Relaxed structures: CdSbSe3

One point defect at a time was put into a sheet of CdSbSe3: Se vacancy; Sb vacancy. The perfect cell has 30 atoms. Its lattice was held, and the atoms relaxed.

A sheet of CdSbSe3, relaxed in PBEsol (Quantum ESPRESSO):
30
Lattice="10.0718 -5.8222 0 0.0063 11.6335 0 0 0 16.7577" pbc="T T F"
Se 7.939 -2.124 6.509
Se 4.269 -0.002 6.509
Se 1.225 2.119 6.509
Se 7.942 2.115 6.509
Se 4.584 3.695 6.509
Se 0.914 5.816 6.509
Se 7.63 5.813 6.509
Se 4.586 7.934 6.509
Se 1.229 9.513 6.509
Sb 0 0 6.99
Sb 6.717 -0.004 6.99
Sb 3.361 5.815 6.99
Cd 6.715 -3.881 8.379
Cd 3.357 -1.941 8.379
Cd 3.359 1.937 8.379
Cd 0.002 3.878 8.379
Cd 6.719 3.874 8.379
Cd 0.004 7.756 8.379
Sb 0 0 9.768
Sb 6.717 -0.004 9.768
Sb 3.361 5.815 9.768
Se 8.849 -3.702 10.248
Se 5.492 -2.123 10.248
Se 2.448 -0.001 10.248
Se 9.164 -0.005 10.248
Se 5.494 2.117 10.248
Se 2.136 3.696 10.248
Se 8.853 3.692 10.248
Se 5.809 5.814 10.248
Se 2.139 7.935 10.248

A sheet of CdSbSe3, relaxed in LDA (CP2K):
30
Lattice="10.0035 -5.7827 0 0.0063 11.5547 0 0 0 16.7577" pbc="T T F"
Se 7.89 -2.117 6.522
Se 4.231 -0.002 6.522
Se 1.221 2.112 6.522
Se 7.892 2.109 6.522
Se 4.557 3.662 6.522
Se 0.899 5.777 6.522
Se 7.57 5.773 6.522
Se 4.56 7.888 6.522
Se 1.225 9.441 6.522
Sb 0 0 7.001
Sb 6.671 -0.004 7.001
Sb 3.339 5.776 7.001
Cd 6.669 -3.855 8.379
Cd 3.334 -1.928 8.379
Cd 3.337 1.924 8.379
Cd 6.673 3.848 8.379
Cd 0.002 3.852 8.379
Cd 0.004 7.703 8.379
Sb 0 0 9.757
Sb 6.671 -0.004 9.757
Sb 3.339 5.776 9.757
Se 8.785 -3.669 10.236
Se 5.45 -2.116 10.236
Se 2.44 -0.001 10.236
Se 9.111 -0.005 10.236
Se 5.452 2.11 10.236
Se 2.118 3.663 10.236
Se 8.789 3.66 10.236
Se 5.778 5.774 10.236
Se 2.12 7.889 10.236

A neutral Se vacancy in a sheet of CdSbSe3, 30-atom cell, relaxed in PBEsol (Quantum ESPRESSO):
29
Lattice="10.0718 -5.8222 0 0.0063 11.6335 0 0 0 16.7577" pbc="T T F"
Sb 6.61 -0.004 6.295
Se 8.035 -2.115 6.424
Se 8.037 2.107 6.424
Se 4.608 3.72 6.41
Se 0.942 5.816 6.383
Se 4.61 7.909 6.41
Se 7.931 5.812 6.491
Se 1.759 2.022 6.838
Se 1.763 9.609 6.838
Sb 3.383 5.815 6.882
Sb 0.267 0 7.183
Cd 6.718 -3.88 8.21
Cd 0.019 3.939 8.234
Cd 6.722 3.873 8.21
Cd 0.021 7.695 8.234
Sb 6.555 -0.004 9.137
Cd 3.079 1.923 9.14
Cd 3.083 9.707 9.14
Sb 3.363 5.815 9.699
Sb 9.937 5.811 9.938
Se 8.898 -0.005 9.997
Se 5.524 -2.107 10.068
Se 5.526 2.101 10.068
Se 5.827 5.814 10.144
Se 8.818 -3.607 10.203
Se 8.822 3.598 10.203
Se 1.88 3.929 10.418
Se 1.882 7.702 10.418
Se 2.208 -0.001 10.843

A neutral Se vacancy in a sheet of CdSbSe3, 30-atom cell, relaxed in LDA (CP2K):
29
Lattice="10.0035 -5.7827 0 0.0063 11.5547 0 0 0 16.7577" pbc="T T F"
Se 7.963 -2.11 6.431
Sb 6.534 -0.004 6.356
Se 7.965 2.102 6.431
Se 0.915 5.777 6.391
Se 4.545 3.674 6.454
Se 7.84 5.773 6.512
Se 4.548 7.876 6.454
Se 1.755 2.016 6.829
Se 1.759 9.536 6.829
Sb 3.34 5.776 6.921
Sb 0.255 0 7.165
Cd 6.673 -3.847 8.219
Cd 6.677 3.839 8.219
Cd 0.022 3.898 8.21
Cd 0.024 7.657 8.21
Cd 3.083 1.919 9.112
Cd 3.087 9.632 9.112
Sb 6.524 -0.004 9.173
Sb 3.334 5.776 9.712
Sb 9.888 5.772 9.902
Se 8.872 -0.005 9.986
Se 5.498 -2.11 10.081
Se 5.5 2.104 10.081
Se 5.798 5.774 10.131
Se 8.778 -3.572 10.187
Se 8.782 3.563 10.187
Se 1.857 3.885 10.399
Se 1.859 7.668 10.399
Se 2.224 -0.001 10.793

A neutral Sb vacancy in a sheet of CdSbSe3, 30-atom cell, relaxed in PBEsol (Quantum ESPRESSO):
29
Lattice="10.0718 -5.8222 0 0.0063 11.6335 0 0 0 16.7577" pbc="T T F"
Se 7.952 -2.146 6.422
Se 4.243 -0.002 6.422
Se 7.954 2.138 6.422
Se 4.582 3.698 6.687
Se 0.918 5.816 6.687
Se 4.584 7.93 6.687
Sb 6.717 -0.004 6.773
Se 1.066 1.845 6.846
Se 7.947 5.812 6.846
Se 1.071 9.788 6.846
Sb 3.361 5.815 7.29
Cd 6.754 -3.905 8.427
Cd 3.318 -1.918 8.427
Sb 0 0 8.428
Cd 3.32 1.914 8.427
Cd 0.002 3.832 8.427
Cd 6.758 3.897 8.427
Cd 0.004 7.801 8.427
Sb 6.717 -0.004 9.563
Se 9.007 -3.976 10.008
Se 2.131 -0.001 10.008
Se 9.011 3.966 10.008
Sb 3.361 5.815 10.08
Se 5.494 -2.119 10.167
Se 9.16 -0.005 10.167
Se 5.496 2.113 10.167
Se 2.124 3.674 10.433
Se 5.835 5.814 10.433
Se 2.126 7.957 10.433

A neutral Sb vacancy in a sheet of CdSbSe3, 30-atom cell, relaxed in LDA (CP2K):
29
Lattice="10.0035 -5.7827 0 0.0063 11.5547 0 0 0 16.7577" pbc="T T F"
Se 7.903 -2.141 6.445
Se 4.204 -0.002 6.445
Se 7.906 2.132 6.445
Se 4.556 3.664 6.689
Se 0.901 5.777 6.689
Se 4.559 7.886 6.689
Sb 6.671 -0.004 6.804
Se 1.065 1.842 6.85
Se 7.882 5.773 6.85
Se 1.069 9.712 6.85
Sb 3.339 5.776 7.28
Cd 6.704 -3.876 8.427
Cd 3.299 -1.907 8.427
Sb 0 0 8.427
Cd 3.301 1.904 8.427
Cd 0.002 3.811 8.427
Cd 6.708 3.869 8.427
Cd 0.004 7.744 8.427
Sb 6.671 -0.004 9.571
Se 8.941 -3.94 10.004
Se 2.127 -0.001 10.004
Se 8.945 3.931 10.004
Sb 3.339 5.776 10.047
Se 5.451 -2.114 10.165
Se 9.108 -0.005 10.165
Se 5.454 2.108 10.165
Se 2.104 3.64 10.41
Se 5.805 5.774 10.41
Se 2.107 7.912 10.41
